HfMo2Se8 (P-3m1)

HfMo2Se8 was derived from HfMo2O8 (P-3m1) by replacing O by Se.

Method
The geometry is from HSE06+D3 (VASP, 520 eV cutoff) under symmetry constraints. Values from r2SCAN+D3(BJ) (our DFT code) and the machine-learned potential PET-OMAD-S+D3(BJ) follow a separate relaxation.

Computing times, on virtual CPUs of a shared AMD EPYC server
Method | k-points | One run
HSE06+D3 (VASP) | 3×3×3 | not given
r2SCAN+D3(BJ) (our DFT code) | 4×4×4 | 47 s on 1 CPU
SCAN (VASP) | 4×4×4 | not given
MVS (VASP) | 4×4×4 | not given
sX-LDA (VASP) | 3×3×3 | not given
PET-OMAD-S+D3(BJ) | n/a | under 1 s on 1 CPU
One run is the wall time to compute the 11-atom cell from scratch, at fixed geometry with those k-points, plus any analysis of its bands, orbitals and charges, which differs between methods. Semilocal runs correct the energies, forces and stresses of HSE06+D3 (VASP) and sX-LDA (VASP) for a coarse k-mesh, and a single run's time leaves them out.

A machine-learned potential finds that this structure, once disturbed, distorts and gains at least 137 meV per atom. HSE06+D3 (VASP): In tests on layered crystals, this functional mostly had a layer's own lattice within 1%, but put the layers 2 to 3% too far apart. The HSE06+D3 k-mesh is coarse, which can put its gap about 0.05 eV off.

Structure
The crystal is trigonal (P-3m1). Its primitive cell in extended XYZ format, in Å:
11
Lattice="7.4866 0 0 -3.7433 6.4836 0 0 0 6.5948" pbc="T T T"
Se 0 4.322 4.374
Se 3.743 2.161 2.221
Se -1.948 5.447 1.589
Se 5.691 1.037 5.006
Se 0 2.073 1.589
Se 3.743 4.41 5.006
Se 1.948 5.447 1.589
Se 1.795 1.037 5.006
Mo 0 4.322 2.159
Mo 3.743 2.161 4.436
Hf 0 0 0

Hf has 6 Se at 2.61 Å; Mo has 4 Se at 2.21 to 2.32 Å.

Stability
At 0 K, rVV10 in our DFT code finds it unstable, with imaginary vibration at the zone centre (down to 34i cm⁻¹).

Properties
Property | Method and value
Band gap (eV) | HSE06+D3 gives 0.71, r2SCAN+D3(BJ) gives 0.40
Formation energy (eV/atom) | r2SCAN+D3(BJ) gives −0.354
Volume per atom (Å³) | HSE06+D3 gives 29.10, r2SCAN+D3(BJ) gives 28.32, PET-OMAD-S+D3(BJ) gives 25.49
Harmonic-mean electron mass (m_e) | HSE06+D3 gives 0.628
Harmonic-mean hole mass (m_e) | HSE06+D3 gives 0.51, r2SCAN+D3(BJ) gives 0.50
Highest TO phonon at Γ (cm⁻¹) | PET-OMAD-S+D3(BJ) gives 364

In HSE06+D3 the gap is indirect; the valence edge is mainly Se p.